Crystal record: ScGa2Al2N5 (C2/m)

This crystal was modelled from ScIn2Al2N5 (C2/m; itself made from InN by substitution) by replacing In by Ga.

Structure relaxed by PBE in the program VASP. Relaxed separately: the machine-learned potential PET-OMat-S.

Computing times, on virtual CPUs of a shared server
Method | k-points | One run
PBE (VASP) | 8×8×8 | 3.9 min on 4 CPUs
PET-OMat-S | n/a | under 1 s on 1 CPU
One run is the wall time to compute the 10-atom cell from scratch, at fixed geometry with those k-points, plus any analysis of its bands, orbitals and charges, which differs between methods.

{"space_group": "C2/m (No. 12)", "abc_angstrom": [9.902, 3.016, 7.393], "angles": [90, 119.16, 90], "sites": [["N", "4i", 0.5986, 0, 0.3854], ["N", "2a", 0, 0, 0], ["N", "4i", 0.7961, 0, 0.1839], ["Al", "4i", 0.3974, 0, 0.0926], ["Sc", "2c", 0, 0, 0.5], ["Ga", "4i", 0.196, 0, 0.2931]]}

Sc has 6 N at 2.18 to 2.22 Å; Al has 6 N at 2.01 to 2.11 Å; Ga has 6 N at 2.08 to 2.25 Å.

At 0 K, PET-OMat-S finds no imaginary vibration in a supercell of 40 atoms.

Property | PBE | PET-OMat-S
Band gap (eV) | 2.09 | n/a
Formation energy (eV/atom) | −0.817 | −0.868
Volume per atom (Å³) | 9.64 | 9.62
Bulk modulus (GPa) | n/a | 218
Harmonic-mean electron mass (m_e) | 0.679 | n/a

In PBE the gap is indirect; the valence edge is mainly N p; the conduction edge is mainly Sc d. Local-orbital LDA in the program CP2K disagrees on the formation energy, giving −1.237 eV/atom.